Relaxed structures: Pb5SnS6

One point defect at a time was put into Pb5SnS6: S-on-Pb antisite (site 1 of 3); Pb vacancy (site 3 of 3); Sn interstitial. The perfect cell has 36 atoms. Its lattice was held, and the atoms relaxed.

A neutral S-on-Pb antisite (site 1 of 3) in Pb5SnS6 (C2/m), 36-atom cell, relaxed in r2SCAN:
36
Lattice="-1.2144 -6.31 -6.8692 -1.2144 6.31 -6.8692 9.7167 0 -6.8673" pbc="T T T"
Pb 6.197 -2.047 -17.263
Sn 2.455 0.038 -17.124
S 3.675 1.824 -15.681
S 7.517 -0.057 -15.565
S 0.531 -0.023 -15.426
S 8.218 4.952 -14.442
Pb 4.84 -4.154 -13.757
Pb 4.95 0.062 -13.762
Pb 1.333 -2.073 -13.675
Pb 1.209 2.108 -13.65
S 6.033 2.328 -12.269
S 2.651 -0.085 -12.084
S 6.097 -2.23 -12.015
S -0.867 -2.259 -11.861
S -0.999 2.08 -11.903
S 2.498 -4.426 -11.671
Pb 7.291 -4.347 -10.504
Sn 7.254 0.265 -10.394
Pb 3.683 -2.05 -10.268
Sn -0.02 0.137 -10.275
Pb 3.654 2.154 -10.301
Pb 0.022 -4.21 -10.119
Pb -0.018 4.309 -10.119
S 7.919 -1.89 -8.903
S 4.864 4.453 -8.896
S 8.257 2.152 -8.713
S 1.264 2.115 -8.641
S 4.624 0.127 -8.502
S 1.292 -2.194 -8.427
Pb -1.187 -2.069 -6.806
Pb 5.888 -2.014 -6.84
Pb 2.386 0.071 -6.829
Pb -1.078 2.331 -6.748
S 6.813 0.05 -5.123
S -0.202 -0.009 -4.965
S 3.653 -1.77 -4.836

A neutral S-on-Pb antisite (site 1 of 3) in Pb5SnS6 (C2/m), 36-atom cell, relaxed in PBEsol:
36
Lattice="-1.1991 -6.235 -6.7838 -1.1991 6.235 -6.7838 9.5979 0 -6.7826" pbc="T T T"
Pb 6.053 1.893 -17.132
Pb 6.111 -2.044 -17.021
S 3.575 -1.848 -15.479
S 0.46 -0.001 -15.279
S 7.301 0.002 -15.326
S 8.106 4.852 -14.15
Pb 4.798 -4.08 -13.582
Pb 4.871 0.032 -13.589
Pb 1.252 -2.075 -13.529
Pb 1.213 2.09 -13.516
S 5.945 2.207 -12.003
S 2.443 0.012 -11.87
S 6.035 -2.028 -11.83
S -1.04 2.097 -11.798
S -0.925 -2.148 -11.691
S 2.485 -4.309 -11.612
Sn 7.149 0.224 -10.251
Sn 0.034 0.016 -10.171
Pb 3.602 2.123 -10.175
Sn 3.614 -6.179 -10.134
Pb 3.637 -2.031 -10.148
Pb -0.007 -4.178 -10.028
Pb -0.06 4.204 -10.043
S 7.937 -1.954 -8.855
S 4.776 -4.321 -8.668
S 4.759 0.118 -8.458
S 1.237 2.091 -8.472
S 8.252 2.158 -8.529
S 1.233 -2.035 -8.411
Pb 5.902 -2.027 -6.782
Pb -1.168 -2.12 -6.733
Pb 2.372 0.056 -6.744
Pb -1.092 2.195 -6.689
S -0.053 0.025 -4.967
S 6.769 0.042 -5.03
S 3.64 -1.805 -4.844

A neutral Pb vacancy (site 3 of 3) in Pb5SnS6 (C2/m), 36-atom cell, relaxed in r2SCAN:
35
Lattice="-1.2144 -6.31 -6.8692 -1.2144 6.31 -6.8692 9.7167 0 -6.8673" pbc="T T T"
S 3.612 -1.968 -15.552
S 7.331 0.082 -15.462
S 0.253 -0.082 -15.436
Pb 4.859 -0.043 -13.737
S -1.196 -1.938 -12.036
S 2.386 0.082 -12.013
S 2.595 -4.382 -11.851
S 6.105 -1.968 -11.923
S 6.131 2.03 -11.933
S 2.515 4.346 -11.903
Sn 3.556 -6.283 -10.26
Pb 7.305 -4.206 -10.312
Pb 3.576 -2.205 -10.319
Sn 0 -0.176 -10.304
Sn 7.376 0.027 -10.345
Pb 3.627 2.104 -10.293
Pb 7.355 4.105 -10.286
S 8.337 1.928 -8.754
S 4.801 -4.28 -8.672
S 8.417 -1.964 -8.702
S 1.197 -1.938 -8.571
S 1.209 2.169 -8.562
S 4.878 0.002 -8.514
Pb -1.195 -6.29 -6.866
Pb 2.398 -4.247 -6.908
Pb -1.209 -2.158 -6.916
Pb 6.073 -2.066 -6.868
Pb 2.41 0.02 -6.872
Pb 6.073 2.07 -6.868
Pb -1.184 2.063 -6.829
Pb 2.424 4.152 -6.822
S 0.006 -4.141 -5.176
S -0.252 -0.082 -5.171
S 7.268 0.002 -5.222
Pb 1.215 -2.103 -3.434

A neutral Pb vacancy (site 3 of 3) in Pb5SnS6 (C2/m), 36-atom cell, relaxed in PBEsol:
35
Lattice="-1.1991 -6.235 -6.7838 -1.1991 6.235 -6.7838 9.5979 0 -6.7826" pbc="T T T"
S 7.258 0.031 -15.269
S 3.564 2.002 -15.321
S 0.189 -0.083 -15.224
Pb 4.8 -4.143 -13.567
Pb 4.8 -0.032 -13.567
S -1.204 -1.943 -11.894
S 2.342 0.031 -11.864
S 6.048 -1.986 -11.791
S 6.035 2.002 -11.813
S -1.152 2.069 -11.839
S 2.527 -4.29 -11.745
Sn 3.549 -6.195 -10.179
Pb 7.21 -4.148 -10.192
Pb 3.526 -2.136 -10.191
Sn 0.001 -0.086 -10.176
Sn 7.25 0.04 -10.171
Pb 3.589 2.087 -10.158
Pb 7.273 4.099 -10.158
S 8.341 -1.987 -8.55
S 8.272 1.945 -8.605
S 4.751 4.249 -8.559
S 1.206 -1.943 -8.457
S 4.867 -0.006 -8.471
S 1.154 2.069 -8.512
Pb -1.152 -6.21 -6.811
Pb 2.36 -4.137 -6.845
Pb -1.192 -2.134 -6.836
Pb 5.999 -2.067 -6.783
Pb 2.352 0.025 -6.756
Pb -1.16 2.098 -6.723
Pb 2.393 4.101 -6.732
S -0.187 -0.083 -5.127
S 7.131 -0.006 -5.095
S 3.657 -1.987 -5.016
Pb 1.2 -2.026 -3.392

A neutral Sn interstitial in Pb5SnS6 (C2/m), 36-atom cell, relaxed in r2SCAN:
{"group": "P-1", "cell": {"a": 9.406, "b": 9.406, "c": 11.898, "alpha": 71.58, "beta": 71.58, "gamma": 84.26}, "sites": [["Pb", "1h", 0.5, 0.5, 0.5], ["Pb", "2i", 0.1557, 0.4997, 0.3437], ["Pb", "2i", 0.1568, 0.8434, 0.0024], ["Pb", "2i", 0.1593, 0.1604, 0.1717], ["Pb", "2i", 0.1672, 0.8336, 0.5017], ["Pb", "2i", 0.1712, 0.5041, 0.8307], ["Pb", "2i", 0.4974, 0.1551, 0.3411], ["Pb", "2i", 0.4975, 0.8336, 0.1765], ["S", "2i", 0.142, 0.8309, 0.2636], ["S", "2i", 0.1513, 0.4786, 0.0794], ["S", "2i", 0.1642, 0.4986, 0.5785], ["S", "2i", 0.1649, 0.1661, 0.4287], ["S", "2i", 0.1681, 0.1618, 0.9231], ["S", "2i", 0.173, 0.8412, 0.7516], ["S", "2i", 0.4774, 0.1381, 0.114], ["S", "2i", 0.4925, 0.8223, 0.4119], ["S", "2i", 0.4935, 0.5295, 0.7373], ["Sn", "2i", 0.163, 0.162, 0.6604], ["Sn", "2i", 0.4064, 0.5942, 0.0661]]}

A neutral Sn interstitial in Pb5SnS6 (C2/m), 36-atom cell, relaxed in PBEsol:
{"group": "P-1", "cell": {"a": 9.292, "b": 9.292, "c": 11.753, "alpha": 71.58, "beta": 71.58, "gamma": 84.29}, "sites": [["Pb", "1h", 0.5, 0.5, 0.5], ["Pb", "2i", 0.1558, 0.4979, 0.3427], ["Pb", "2i", 0.1564, 0.8426, 0.0029], ["Pb", "2i", 0.1572, 0.158, 0.174], ["Pb", "2i", 0.1669, 0.8341, 0.5017], ["Pb", "2i", 0.1736, 0.5041, 0.8293], ["Pb", "2i", 0.4932, 0.8309, 0.1763], ["Pb", "2i", 0.4954, 0.1547, 0.3406], ["S", "2i", 0.1468, 0.4783, 0.0827], ["S", "2i", 0.1472, 0.8296, 0.2614], ["S", "2i", 0.1616, 0.1653, 0.4236], ["S", "2i", 0.1661, 0.4961, 0.5811], ["S", "2i", 0.169, 0.1653, 0.9144], ["S", "2i", 0.1752, 0.8421, 0.75], ["S", "2i", 0.4775, 0.1382, 0.1093], ["S", "2i", 0.4972, 0.5273, 0.7363], ["S", "2i", 0.4988, 0.1757, 0.5872], ["Sn", "2i", 0.168, 0.1644, 0.6643], ["Sn", "2i", 0.4043, 0.5948, 0.0649]]}
